Tetragonal LaCoNiGe2 from first principles

This crystal was derived from LaNi2Ge2 (I4/mmm) by making a 1 + 1 superlattice of Ni and Co (001) planes (on the ordered crystal's own axes).

How was it computed?
The geometry is from PBE (VASP, 500 eV cutoff) under symmetry constraints. Single-point runs followed with r2SCAN (GPAW) and LDA (GPAW). Values from the machine-learned potential PET-OMat-S follow a separate relaxation.

Computing times, on virtual CPUs of a shared server
Method | k-points | One run
PBE (VASP) | 7×7×3 | not given
LDA (GPAW) | 7×7×3 | 2.4 min on 8 CPUs
r2SCAN (GPAW) | 7×7×3 | 7.6 min on 8 CPUs
PET-OMat-S | n/a | under 1 s on 1 CPU
One run is the wall time to compute the 10-atom cell from scratch, at fixed geometry with those k-points, plus any analysis of its bands, orbitals and charges, which differs between methods.

The density of states is a broadened average over interpolated bands, and can be 20% or more from the value at the Fermi level itself. Bulk LaCoNiGe2 (1 + 1 superlattice) was computed with parallel spins. At its relaxed geometry under PBE, one antiparallel start ends about 45 meV per magnetic atom higher, and no other order was tried.

Where are the atoms?
The crystal is tetragonal, P4/nmm (No. 129, origin choice 1), with a = 4.177 Å, c = 10.057 Å. Its sites are Co 2b (0, 0, 1/2); Ni 2a (0, 0, 0); Ge 2c (1/2, 0, 0.3881), 2c (1/2, 0, 0.1143); La 2c (0, 1/2, 0.2519).

What does the calculation predict?
Property | Method and value
Formation energy (eV/atom) | PBE gives −0.635, PET-OMat-S gives −0.636
Spin moment per atom (μB) | PBE gives 0.15, r2SCAN gives 0.25, LDA gives 0.09
Volume per atom (Å³) | PBE gives 17.55, PET-OMat-S gives 17.42
Bulk modulus (GPa) | PET-OMat-S gives 103
Density of states within 0.4 eV of E_F (states/eV per atom) | PBE gives 0.81, r2SCAN gives 0.73, LDA gives 0.87

It has no band gap in PBE. With 10×10×4 k-points in place of 7×7×3, PBE gives a spin moment per atom of 0.11 μB.

What is known of its stability?
At 0 K, PET-OMat-S finds no imaginary vibration in a supercell of 40 atoms.